Relaxed structures: Nb2CN

One point defect at a time was put into strained Nb2CN: C vacancy; C-on-N antisite. The perfect cell has 36 atoms. Its lattice was held, and the atoms relaxed.

Nb2CN (P-3m1), under +2% of biaxial strain in the (0001) plane, relaxed in PBEsol (VASP):
{"group": "P-3m1", "cell": {"a": 3.073, "c": 5.365}, "sites": [["C", "1a", 0, 0, 0], ["N", "1b", 0, 0, 0.5], ["Nb", "2d", "1/3", "2/3", 0.7548]]}

A neutral C vacancy in Nb2CN (P-3m1), under +2% of biaxial strain in the (0001) plane, 36-atom cell, relaxed in PBEsol (VASP):
{"group": "R-3m", "cell": {"a": 9.22, "c": 16.095}, "sites": [["C", "6c", 0, 0, 0.3328], ["C", "18f", 0, 0.3345, 0], ["N", "3b", 0, 0, 0.5], ["N", "6c", 0, 0, 0.1604], ["N", "18g", 0, 0.3333, 0.5], ["Nb", "18h", 0.1056, 0.5528, 0.5842], ["Nb", "18h", 0.1093, 0.5547, 0.2519], ["Nb", "18h", 0.111, 0.2219, 0.2506]]}

A neutral C-on-N antisite in Nb2CN (P-3m1), under +2% of biaxial strain in the (0001) plane, 36-atom cell, relaxed in PBEsol (VASP):
{"group": "R-3m", "cell": {"a": 9.22, "c": 16.095}, "sites": [["C", "3a", 0, 0, 0], ["C", "3b", 0, 0, 0.5], ["C", "6c", 0, 0, 0.3333], ["C", "18f", 0, 0.3336, 0], ["N", "6c", 0, 0, 0.1666], ["N", "18g", 0, 0.3344, 0.5], ["Nb", "18h", 0.1105, 0.5552, 0.2503], ["Nb", "18h", 0.1107, 0.2214, 0.2522], ["Nb", "18h", 0.1109, 0.5555, 0.5853]]}
